Crystal record: ZnTlAlSeTe3 (P1)

ZnTlAlSeTe3 was built from ZnInAlSeTe3 (P1) by replacing In by Tl.

How was it computed?
We optimised the atoms and lattice with plane-wave HSE06 in our DFT code. For comparison we relaxed it with r2SCAN (our DFT code) and r2SCAN+SOC (our DFT code).

Computing times, on virtual CPUs of a shared AMD EPYC server
Method | k-points | One run
HSE06 (our DFT code) | 4×4×3 | 1.8 min on 2 CPUs
r2SCAN (our DFT code) | 5×5×4 | 2.3 min on 1 CPU
r2SCAN+SOC (our DFT code) | 5×5×4 | 2.2 min on 2 CPUs
HSE12 (our DFT code) | 3×3×2 | 96 s on 1 CPU
One run is the wall time to compute the 7-atom cell from scratch, at fixed geometry with those k-points, plus any analysis of its bands, orbitals and charges, which differs between methods. Semilocal runs correct the energies, forces and stresses of HSE06 (our DFT code) and HSE12 (our DFT code) for a coarse k-mesh, and a single run's time leaves them out.

Where are the atoms?
The crystal is triclinic (P1). Its primitive cell in POSCAR format:
ZnTlAlSeTe3
1.0
5.9572 0.0072 -0.0166
0.0624 5.9638 -0.0105
2.9292 2.9342 6.1624
Al Zn Se Tl Te
1 1 1 1 3
Direct
0.5187 0.4795 0.0024
0.9996 0.0004 0.0002
0.621 0.1134 0.2288
0.7581 0.2405 0.4894
0.1684 0.6409 0.2485
0.3563 0.402 0.7462
0.9133 0.8296 0.7464

What does the calculation predict?
Property | Method and value
Band gap (eV) | HSE06 gives 1.06, r2SCAN gives 0.57, r2SCAN+SOC gives 0.48
Formation energy (eV/atom) | HSE06 gives −0.495, r2SCAN gives −0.482, r2SCAN+SOC gives −0.477
Volume per atom (Å³) | HSE06 gives 31.34, r2SCAN gives 31.36, r2SCAN+SOC gives 31.30
Harmonic-mean electron mass (m_e) | r2SCAN gives 0.340, r2SCAN+SOC gives 0.361

In HSE06 the gap is indirect. vdW-DF2 typically makes a semiconductor's gap 1.0 eV too narrow. VdW-DF2 in the program VASP disagrees on the band gap, giving 0.00 eV. Local-orbital optB88-vdW in the program CP2K disagrees on the band gap, giving 0.13 eV.

What is known of its stability?
At 0 K, HSE06 finds no imaginary vibration at the zone centre.